Computed properties of NbNi2 (P6/mmm)

NbNi2 was derived from MoNi2 (P6/mmm) by replacing Mo by Nb.

How was it computed?
The geometry is from r2SCAN (our DFT code, 500 eV cutoff) under symmetry constraints. Values from the hybrid HSE06 (our DFT code) and PBEsol (our DFT code) follow a separate relaxation.

Computing times, on virtual CPUs of a shared AMD EPYC server
Method | k-points | One run
r2SCAN (our DFT code) | 11×11×15 | 25 s on 1 CPU
r2SCAN (VASP) | 11×11×15 | not given
PBEsol (our DFT code) | 11×11×15 | 17 s on 1 CPU
rMS-RPBEl (VASP) | 11×11×15 | not given
r2SCAN+rVV10 (VASP) | 11×11×15 | not given
HSE06 (our DFT code) | 9×9×12 | 22 s on 4 CPUs
HISS (our DFT code) | 9×9×12 | 24 s on 4 CPUs
RPA@r2SCAN (VASP) | n/a | not given
One run is the wall time to compute the 3-atom cell from scratch, at fixed geometry with those k-points, plus any analysis of its bands, orbitals and charges, which differs between methods. The RPA's time for a cell covers about twenty starts of its program, on the primitive cell and several k-meshes, which count as one run.

A machine-learned potential finds that this structure, once disturbed, distorts and gains at least 12 meV per atom. The properties listed below are for a state with no moment on Ni. HSE06 tends to make a metal's bands too wide and its moments too large, so a GGA is often nearer to measurement. The density of states is a broadened average over interpolated bands, and can be 20% or more from the value at the Fermi level itself.

Where are the atoms?
data_NbNi2
_symmetry_space_group_name_H-M 'P6/mmm'
_symmetry_Int_Tables_number 191
_cell_length_a 4.129
_cell_length_b 4.129
_cell_length_c 2.609
_cell_angle_alpha 90
_cell_angle_beta 90
_cell_angle_gamma 120
loop_
_atom_site_label
_atom_site_fract_x
_atom_site_fract_y
_atom_site_fract_z
Ni1 0.3333 0.6667 0.5
Nb1 0 0 0

What does the calculation predict?
Formation energy (eV/atom): r2SCAN gives −0.116, HSE06 gives −0.032, PBEsol gives −0.171
Volume per atom (Å³): r2SCAN gives 12.84, HSE06 gives 12.78, PBEsol gives 12.66
Bulk modulus (GPa): HSE06 gives 210, PBEsol gives 219
Density of states at E_F (states/eV per atom): r2SCAN gives 1.36, HSE06 gives 0.86, PBEsol gives 1.41

It has no band gap in r2SCAN, and the states at the Fermi level are mainly Ni d and Nb d. It has none in HSE06 or HISS either.

What is known of its stability?
At 0 K, PBEsol finds no imaginary vibration at the zone centre, though the hybrid HISS in our DFT code finds it unstable, with imaginary vibration at the zone centre (down to 56i cm⁻¹). The RPA's numerical error is about 5 meV per atom in a crystal with a clear gap and 15 in one without, or at times three times that, so it doesn't resolve smaller differences. Its formation energies count from magnetic elements whose own energies can be 0.1 to 0.2 eV per atom off. In RPA@r2SCAN (VASP), at the r2SCAN geometry, this crystal's formation energy from the elements is −0.089 eV/atom.